Relaxed structures: Co2Cu4AgAl

In Co2Cu4AgAl, every Al atom was replaced by Mg, Ti, Ni or Pt. Each began in the structure of Co2Cu4AgAl, and the atoms and the lattice relaxed within its symmetry.

Co2Cu4AgAl (Pmm2), spin-polarized, relaxed in PBEsol (VASP):
{"group": "Pmm2", "cell": {"a": 2.641, "b": 3.445, "c": 10.571}, "sites": [["Ag", "1a", 0, 0, 0.9994], ["Al", "1d", 0.5, 0.5, 0.3855], ["Co", "1a", 0, 0, 0.4986], ["Co", "1d", 0.5, 0.5, 0.1439], ["Cu", "1a", 0, 0, 0.2554], ["Cu", "1a", 0, 0, 0.7384], ["Cu", "1d", 0.5, 0.5, 0.6214], ["Cu", "1d", 0.5, 0.5, 0.8574]]}

Co2Cu4AgMg (Pmm2), held on the lattice of Co2Cu4AgAl, spin-polarized, relaxed in PBEsol (VASP):
{"group": "Pmm2", "cell": {"a": 2.641, "b": 3.445, "c": 10.571}, "sites": [["Ag", "1a", 0, 0, 0.9958], ["Co", "1a", 0, 0, 0.515], ["Co", "1d", 0.5, 0.5, 0.1332], ["Cu", "1a", 0, 0, 0.2439], ["Cu", "1a", 0, 0, 0.7447], ["Cu", "1d", 0.5, 0.5, 0.6271], ["Cu", "1d", 0.5, 0.5, 0.8602], ["Mg", "1d", 0.5, 0.5, 0.38]]}
